Magnetic moments of LiV3Fe2O8 (R3m)

The starting structure is that of LiRh3Fe2O8 (R3m), with Rh replaced by V.

Method
VASP relaxed the atoms and the lattice in PBE+U, with PBE PAW potentials (Li_sv, O, V_pv, Fe_pv), a 520 eV cutoff, Gaussian smearing of 0.05 eV, U = 3.25 eV on V d, U = 5.3 eV on Fe d and 5×5×5 k-points along the computed cell's own vectors. r2SCAN was run once at that geometry, with no U, from the same starting spins. The spins are collinear and spin–orbit coupling is left out, so no moment has an orbital part. An atom's moment is the part within a sphere round it, so the atoms' moments needn't add up to the cell's. In a test, such moments on V to Ni lay typically 0.2 to 0.4 μB from measured ordered moments. In a test, a search of spin orders like the one below ended with antiparallel spins for three in four known antiferromagnets, and with parallel ones for seven in eight ferromagnets.

Computing times, on virtual CPUs of a shared Intel Xeon server
Method | k-points | Work | Runs | Total CPU time
PBE+U (VASP) | 5×5×5 | 1 cell of 14 atoms, relaxed | 8 | 70 min
r2SCAN (VASP) | 5×5×5 | 1 cell of 14 atoms, fixed geometry | 1 | 23 min
A total includes any relaxation, mostly from another method's geometry, and further runs for band edges, spin states, other properties or references, whose cells and meshes can differ.

A machine-learned potential finds that the relaxed structure, once disturbed, distorts and gains about 14 meV per atom or more. The PBE+U formation energy is against the pure elements, each relaxed by the same method but with no U on V or Fe. It includes the fitted corrections of Wang et al. (2021) that the Materials Project uses: −0.687 eV for each O, −1.700 eV for each V and −2.256 eV for each Fe. In a test on known compounds, such values lay typically 0.05 eV per atom from measured enthalpies, and over 0.18 in one case of ten. It doesn't show whether the crystal is stable against other compounds.

Results
Net spin moment of the 14-atom cell: PBE+U gives 6.00 μB, r2SCAN gives 5.99 μB
Formation energy: PBE+U gives −2.227 eV/atom
Volume: PBE+U gives 10.98 Å³ per atom

In PBE+U the state given has antiparallel spins that don't cancel, and a gap at the computed k-points. Its spins started with sizes of 3 μB on V and 5 μB on Fe. The crystal was first relaxed from a start with parallel spins, and two other patterns of signs were then tried at that geometry. The lower lay 80 meV per atom of Fe or V below the first state, so it was relaxed in its turn and is the one given. The first had parallel spins, with a net moment of 16.00 μB for this cell. An order that wasn't tried may lie lower. The relaxation kept the symmetry of the atoms and their starting spins. Any distortions of under 0.02 Å were then averaged out.

Structure
The crystal is trigonal (R3m). Its 14-atom cell in JSON:
{"lattice_angstrom": [[3.0026, 1.7335, 4.9237], [-3.0026, 1.7335, 4.9237], [0.0, -3.4671, 4.9237]], "species": ["Li", "O", "O", "O", "O", "O", "O", "O", "O", "V", "V", "V", "Fe", "Fe"], "fractional": [[0.2493, 0.2493, 0.2493], [0.3868, 0.3868, 0.3868], [0.387, 0.387, 0.8436], [0.8436, 0.387, 0.387], [0.387, 0.8436, 0.387], [0.8661, 0.8661, 0.8661], [0.8677, 0.8677, 0.3942], [0.3942, 0.8677, 0.8677], [0.8677, 0.3942, 0.8677], [0.6222, 0.6222, 0.1336], [0.1336, 0.6222, 0.6222], [0.6222, 0.1336, 0.6222], [0.6219, 0.6219, 0.6219], [0.0008, 0.0008, 0.0008]]}

Spin moments in μB, in the same order of atoms:
PBE+U: 0.00 −0.04 0.11 0.11 0.11 −0.11 −0.05 −0.05 −0.05 1.85 1.85 1.85 4.28 −4.17
r2SCAN: 0.00 −0.05 0.15 0.15 0.15 −0.12 −0.05 −0.05 −0.05 1.75 1.75 1.75 4.10 −3.87